Relaxed structures: SnSiO4

Biaxial strain was applied to SnSiO4 in the (0001) plane. Positive strain is tensile. The atoms and the rest of the lattice relaxed, so that the only stress is the imposed one.

SnSiO4 (P63), -1% biaxial strain in the (0001) plane, relaxed in PBE (GPAW):
{"group": "P6_3", "cell": {"a": 5.331, "c": 9.492}, "sites": [["O", "2b", "1/3", "2/3", 0.2645], ["O", "6c", 0.0351, 0.65, 0.496], ["Si", "2b", "1/3", "2/3", 0.4358], ["Sn", "2b", "1/3", "2/3", 0.0617]]}

SnSiO4 (P63), -2% biaxial strain in the (0001) plane, relaxed in PBE (GPAW):
{"group": "P6_3", "cell": {"a": 5.277, "c": 9.53}, "sites": [["O", "2b", "1/3", "2/3", 0.2647], ["O", "6c", 0.0353, 0.656, 0.4957], ["Si", "2b", "1/3", "2/3", 0.4354], ["Sn", "2b", "1/3", "2/3", 0.0628]]}

SnSiO4 (P63), -3% biaxial strain in the (0001) plane, relaxed in PBE (GPAW):
{"group": "P6_3", "cell": {"a": 5.223, "c": 9.569}, "sites": [["O", "2b", "1/3", "2/3", 0.265], ["O", "6c", 0.0355, 0.6617, 0.4954], ["Si", "2b", "1/3", "2/3", 0.4349], ["Sn", "2b", "1/3", "2/3", 0.0639]]}

SnSiO4 (P63), -3% biaxial strain in the (0001) plane, other dimensions held, relaxed in PBE (GPAW):
{"group": "P6_3", "cell": {"a": 5.223, "c": 9.457}, "sites": [["O", "2b", "1/3", "2/3", 0.2643], ["O", "6c", 0.0367, 0.6648, 0.4962], ["Si", "2b", "1/3", "2/3", 0.4356], ["Sn", "2b", "1/3", "2/3", 0.0616]]}
